Computed properties of Lu2AuCuGe2 (P3m1)

This crystal was built from Y2AuCuGe2 (P3m1) by replacing Y by Lu.

The DFT code relaxed the cell in PBEsol, with the DFT code's soft PAW datasets, plane waves to 420 eV, Gaussian smearing of 0.1 eV. A copy was also relaxed with the machine-learned potential PET-OMAD-S.

Computing times, on virtual CPUs of a shared AMD EPYC server
Method | k-points | One run
PBEsol | 9×9×5 | 50 s on 1 CPU
r2SCAN | 9×9×5 | 76 s on 1 CPU
HSE06 | 7×7×4 | 55 s on 4 CPUs
PET-OMAD-S | n/a | under 1 s on 1 CPU
One run is the wall time to compute the 6-atom cell from scratch, at fixed geometry with those k-points, plus any analysis of its bands, orbitals and charges, which differs between methods.

The plasma energy is the unscreened one, from the bands' slopes on the Fermi surface, which was sampled on a fine grid of its own, and not on the k-mesh. It is not the plasmon's energy, which is shifted by transitions between bands. Among metals that have been measured, Drude fits to optical data mostly come within 10% of such values for simple and noble metals. They are up to about 40% lower for transition metals and their compounds, and lower still for strongly correlated ones. The mean over directions is a root mean square, and can be far from the value in any one direction: here the values in the basal plane and along c differ by a factor of up to 1.8. Spin-orbit coupling can matter with Au: in tests on metals with 5d elements, it lowered the plasma energy by 5% typically and 17% at most. The product ρλ of resistivity and mean free path follows from the Fermi surface alone, which was sampled on a fine grid of its own, and not on the k-mesh. It assumes one mean free path λ for all electrons, and gives neither ρ nor λ by itself. The smaller it is, the less resistivity a thin film's or wire's surfaces add. As a guide to real films it is rough: among metals that have been measured, fits to resistivity against thickness match it for some, and are larger for most, at times tenfold. The mean over directions is a harmonic one, and can be far from the value in any one direction: here the values in the basal plane and along c differ by a factor of up to 2.5. Spin-orbit coupling can matter with Au: in tests on W and Pt, it raised ρλ by 10 to 25%.

The crystal is trigonal (P3m1). Its primitive cell in POSCAR format:
Lu2AuCuGe2
1.0
4.2969 0 0
-2.1485 3.7212 0
0 0 6.8981
Cu Ge Lu Au
1 2 2 1
Direct
0.3333 0.6667 0.1999
0.3333 0.6667 0.8016
0.6667 0.3333 0.2764
0 0 0.0058
0 0 0.4963
0.6667 0.3333 0.7007

At 0 K, PBEsol finds no imaginary vibration in a supercell of 192 atoms.

Formation energy (eV/atom): PBEsol gives −0.738, PET-OMAD-S gives −0.724
Volume per atom (Å³): PBEsol gives 18.38, PET-OMAD-S gives 18.48
Drude plasma energy (mean over directions), in eV: PBEsol gives 1.95
Resistivity times mean free path, ρλ (mean over directions), in 10⁻¹⁶ Ω m²: PBEsol gives 66.8

It has no band gap in PBEsol. It has none in HSE06 either. r2SCAN in a DFT program disagrees on the resistivity times mean free path, ρλ (mean over directions), giving 95.0 × 10⁻¹⁶ Ω m².